Computed properties of BaSrNiSbO6 (F-43m)

This crystal was built from BaSrNiBiO6 (F-43m) by replacing Bi by Sb.

Method
Structure relaxed by PBEsol in the program VASP. Relaxed separately: the machine-learned potential MACE-MPA-0.

Computing times, on virtual CPUs of a shared server
Method | k-points | One run
PBEsol (VASP) | 7×7×7 | 1.7 min on 1 CPU
r2SCAN (VASP) | 7×7×7 | 9.3 min on 1 CPU
MACE-MPA-0 | n/a | under 1 s on 1 CPU
One run is the wall time to compute the 10-atom cell from scratch, at fixed geometry with those k-points, plus any analysis of its bands, orbitals and charges, which differs between methods.

The density of states is a broadened average over interpolated bands, and can be 20% or more from the value at the Fermi level itself. The orbitals' densities at the program's own Fermi level add up to more than the PBEsol density of states. Two such values in three are over 10% too low, and some by half. The properties listed below are for a state with no moment on Ni.

Structure
data_BaSrNiSbO6
_symmetry_space_group_name_H-M 'F-43m'
_symmetry_Int_Tables_number 216
_cell_length_a 7.919
_cell_length_b 7.919
_cell_length_c 7.919
_cell_angle_alpha 90
_cell_angle_beta 90
_cell_angle_gamma 90
loop_
_atom_site_label
_atom_site_fract_x
_atom_site_fract_y
_atom_site_fract_z
O1 0 0 0.2536
Ni1 0 0 0.5
Sr1 0.25 0.25 0.75
Ba1 0.25 0.25 0.25
Sb1 0 0 0

Properties
Method | Formation energy (eV/atom) | Volume per atom (Å³) | Bulk modulus (GPa) | Density of states at E_F (states/eV per atom)
PBEsol | −1.962 | 12.41 | n/a | 0.18
MACE-MPA-0 | n/a | 13.39 | 113 | n/a

It has no band gap in PBEsol, and the states at the Fermi level are mainly Ni d and O p.

Stability
At 0 K, MACE-MPA-0 finds it unstable, with imaginary vibration at the zone centre (down to 94i cm⁻¹).